Relaxed structures: NbS2

The amount of Ge in NbS2 was varied, by putting it in place of one S atom in cells of 24 and 6 atoms. In each cell the atoms and the lattice relaxed.

Ge substituting for S in NbS2 (P63/mmc), 6.25% Ge, relaxed in r2SCAN+rVV10:
{"group": "P3m1", "cell": {"a": 6.661, "c": 11.914}, "sites": [["Ge", "1a", 0, 0, 0.0193], ["Nb", "1b", "1/3", "2/3", 0.255], ["Nb", "1b", "1/3", "2/3", 0.7581], ["Nb", "3d", 0.3462, 0.1731, 0.7535], ["Nb", "3d", 0.3532, 0.1766, 0.2549], ["S", "1a", 0, 0, 0.3627], ["S", "1c", "2/3", "1/3", 0.6202], ["S", "1c", "2/3", "1/3", 0.8875], ["S", "3d", 0.0026, 0.5013, 0.1212], ["S", "3d", 0.1599, 0.3197, 0.8881], ["S", "3d", 0.168, 0.336, 0.6275], ["S", "3d", 0.5009, 0.0018, 0.3872]]}

Ge substituting for S in NbS2 (P63/mmc), 6.25% Ge, relaxed in rVV10:
{"group": "P3m1", "cell": {"a": 6.732, "c": 12.012}, "sites": [["Ge", "1a", 0, 0, 0.0242], ["Nb", "1b", "1/3", "2/3", 0.2566], ["Nb", "1b", "1/3", "2/3", 0.7545], ["Nb", "3d", 0.3442, 0.1721, 0.7517], ["Nb", "3d", 0.3519, 0.176, 0.257], ["S", "1a", 0, 0, 0.3672], ["S", "1c", "2/3", "1/3", 0.6185], ["S", "1c", "2/3", "1/3", 0.8859], ["S", "3d", 0.0025, 0.5013, 0.1222], ["S", "3d", 0.1613, 0.3226, 0.8864], ["S", "3d", 0.1676, 0.3352, 0.6242], ["S", "3d", 0.5007, 0.0014, 0.3896]]}

Ge substituting for S in NbS2 (P63/mmc), 25% Ge, relaxed in r2SCAN+rVV10:
6
Lattice="3.2449 0 0 -1.6225 2.8102 0 0 0 11.7933" pbc="T T T"
Ge 0 1.873 0.932
Nb 0 0 2.967
S 0 1.873 4.537
S 1.622 0.937 7.378
Nb 0 0 8.963
S 1.622 0.937 10.603

Ge substituting for S in NbS2 (P63/mmc), 25% Ge, relaxed in rVV10:
6
Lattice="3.2909 0 0 -1.6454 2.85 0 0 0 12.0537" pbc="T T T"
Ge 0 1.9 1.005
Nb 0 0 3.097
S 0 1.9 4.685
S 1.645 0.95 7.509
Nb 0 0 9.115
S 1.645 0.95 10.749
